Relaxed structures: WO3

The amount of Ni in WO3 was varied, by putting it in place of one W atom in cells of 32 and 16 atoms. In each cell the atoms and the lattice relaxed.

Ni substituting for W in WO3 (P4/ncc), 12.5% Ni, spin-polarized, relaxed in r2SCAN (doubtful: the cells may differ in a second way, such as a distortion that only some of them made, so their differences needn't come from the stated change):
{"group": "Fmm2", "cell": {"a": 10.808, "b": 14.865, "c": 10.902}, "sites": [["Ni", "4a", 0, 0, 0.1323], ["O", "8c", 0, 0.1231, 0.1317], ["O", "8c", 0, 0.1258, 0.6267], ["O", "8d", 0.0916, 0, 0.2684], ["O", "8d", 0.1218, 0, 0.011], ["O", "8d", 0.1265, 0, 0.7568], ["O", "8d", 0.1266, 0, 0.5039], ["O", "16e", 0.1253, 0.2471, 0.7482], ["O", "16e", 0.1258, 0.2464, 0.9972], ["O", "16e", 0.2413, 0.1231, 0.376], ["W", "4a", 0, 0, 0.6096], ["W", "8b", 0.25, 0.25, 0.3537], ["W", "8c", 0, 0.2434, 0.1038], ["W", "8d", 0.2256, 0, 0.8883]]}

Ni substituting for W in WO3 (P4/ncc), 12.5% Ni, spin-polarized, relaxed in PBEsol (doubtful: the cells may differ in a second way, such as a distortion that only some of them made, so their differences needn't come from the stated change):
{"group": "Fmm2", "cell": {"a": 10.76, "b": 14.935, "c": 10.833}, "sites": [["Ni", "4a", 0, 0, 0.1324], ["O", "8c", 0, 0.1227, 0.1306], ["O", "8c", 0, 0.1259, 0.6248], ["O", "8d", 0.0945, 0, 0.2691], ["O", "8d", 0.1222, 0, 0.0104], ["O", "8d", 0.1265, 0, 0.7544], ["O", "8d", 0.1268, 0, 0.5027], ["O", "16e", 0.1245, 0.2477, 0.7484], ["O", "16e", 0.1265, 0.2468, 0.9975], ["O", "16e", 0.2431, 0.1235, 0.375], ["W", "4a", 0, 0, 0.6127], ["W", "8b", 0.25, 0.25, 0.3571], ["W", "8c", 0, 0.2431, 0.1074], ["W", "8d", 0.2287, 0, 0.8873]]}

Ni substituting for W in WO3 (P4/ncc), 12.5% Ni, spin-polarized, relaxed in r2SCAN+rVV10 (doubtful: the cells may differ in a second way, such as a distortion that only some of them made, so their differences needn't come from the stated change):
{"group": "Fmm2", "cell": {"a": 10.773, "b": 14.845, "c": 10.867}, "sites": [["Ni", "4a", 0, 0, 0.133], ["O", "8c", 0, 0.1229, 0.1324], ["O", "8c", 0, 0.126, 0.6259], ["O", "8d", 0.0924, 0, 0.2692], ["O", "8d", 0.1217, 0, 0.0115], ["O", "8d", 0.126, 0, 0.7565], ["O", "8d", 0.1271, 0, 0.5041], ["O", "16e", 0.1249, 0.2468, 0.7479], ["O", "16e", 0.1262, 0.2459, 0.9969], ["O", "16e", 0.2406, 0.1231, 0.3755], ["W", "4a", 0, 0, 0.6104], ["W", "8b", 0.25, 0.25, 0.3539], ["W", "8c", 0, 0.2432, 0.1041], ["W", "8d", 0.226, 0, 0.8884]]}

Ni substituting for W in WO3 (P4/ncc), 25% Ni, spin-polarized, relaxed in r2SCAN:
16
Lattice="5.1416 0 0 0 5.1416 0 0 0 7.7691" pbc="T T T"
O 2.571 0 0.119
W 0 2.571 1.741
Ni 2.571 0 1.977
O 4.15 0.986 1.998
O 1.584 1.579 1.998
O 3.557 3.563 1.998
O 0.992 4.155 1.998
O 2.571 0 3.738
O 0 2.571 3.881
W 0 2.571 5.617
O 1.001 0.966 5.807
O 3.537 1.569 5.807
O 1.605 3.572 5.807
O 4.14 4.176 5.807
W 2.571 0 6.152
O 0 2.571 7.71

Ni substituting for W in WO3 (P4/ncc), 25% Ni, spin-polarized, relaxed in PBEsol:
16
Lattice="5.2296 0 0 0 5.2296 0 0 0 7.5643" pbc="T T T"
O 2.615 0 0.046
W 0 2.615 1.823
Ni 2.615 0 1.928
O 1.31 1.283 1.912
O 3.898 1.305 1.912
O 1.332 3.925 1.912
O 3.92 3.946 1.912
O 2.615 0 3.761
O 0 2.615 3.781
W 0 2.615 5.587
O 1.027 1.015 5.652
O 3.63 1.588 5.652
O 1.599 3.641 5.652
O 4.203 4.214 5.652
W 2.615 0 5.823
O 0 2.615 7.509

Ni substituting for W in WO3 (P4/ncc), 25% Ni, spin-polarized, relaxed in r2SCAN+rVV10:
16
Lattice="5.1071 0 0 0 5.1071 0 0 0 7.7267" pbc="T T T"
O 2.554 0 0.127
W 0 2.554 1.732
Ni 2.554 0 1.982
O 4.166 0.935 1.985
O 1.619 1.612 1.985
O 3.488 3.495 1.985
O 0.941 4.172 1.985
O 2.554 0 3.742
O 0 2.554 3.846
W 0 2.554 5.584
O 0.966 0.931 5.772
O 3.485 1.587 5.772
O 1.622 3.52 5.772
O 4.141 4.176 5.772
W 2.554 0 6.115
O 0 2.554 7.659
